Crystal record: Zr3ScPt4Pd8 (I4/mmm)

Zr3ScPt4Pd8 was modelled from ZrPtPd2 (P4/mmm) by replacing 25% of the Zr by Ti in an ordered pattern, then replacing Ti by Sc.

Method
The DFT code relaxed the cell in r2SCAN, with the DFT code's soft PAW datasets, plane waves to 500 eV, Gaussian smearing of 0.1 eV. A copy was also relaxed with the hybrid HSE06, PBEsol and the machine-learned potential PET-OMat-S.

Computing times, on virtual CPUs of a shared AMD EPYC server
Method | k-points | One run
r2SCAN | 6×6×6 | 2.4 min on 1 CPU
PBEsol | 6×6×6 | 93 s on 1 CPU
r2SCAN+SOC | 6×6×6 | 3 min on 4 CPUs
HSE06 | 6×6×6 | 2.3 min on 16 CPUs
PET-OMat-S | n/a | under 1 s on 1 CPU
One run is the wall time to compute the 16-atom cell from scratch, at fixed geometry with those k-points, plus any analysis of its bands, orbitals and charges, which differs between methods.

HSE06 tends to make a metal's bands too wide and its moments too large, so a GGA is often nearer to measurement. The density of states is a broadened average over interpolated bands, and can be 20% or more from the value at the Fermi level itself.

Structure
data_Zr3ScPt4Pd8
_symmetry_space_group_name_H-M 'I4/mmm'
_symmetry_Int_Tables_number 139
_cell_length_a 7.958
_cell_length_b 7.958
_cell_length_c 8.068
_cell_angle_alpha 90
_cell_angle_beta 90
_cell_angle_gamma 90
loop_
_atom_site_label
_atom_site_fract_x
_atom_site_fract_y
_atom_site_fract_z
Sc1 0 0 0
Zr1 0 0.5 0
Zr2 0 0 0.5
Pd1 0 0.2501 0.2495
Pt1 0.2506 0.2506 0

Stability
At 0 K, PET-OMat-S finds no imaginary vibration at the zone centre.

Properties
Method | Formation energy (eV/atom) | Volume per atom (Å³) | Bulk modulus (GPa) | Density of states within 0.4 eV of E_F (states/eV per atom)
r2SCAN | −0.988 | 15.96 | n/a | 0.20
HSE06 | −1.124 | 15.88 | n/a | 0.11
PBEsol | −0.964 | 15.63 | n/a | 0.25
PET-OMat-S | −0.936 | 16.29 | 177 | n/a

It has no band gap in r2SCAN. It has none in HSE06 either.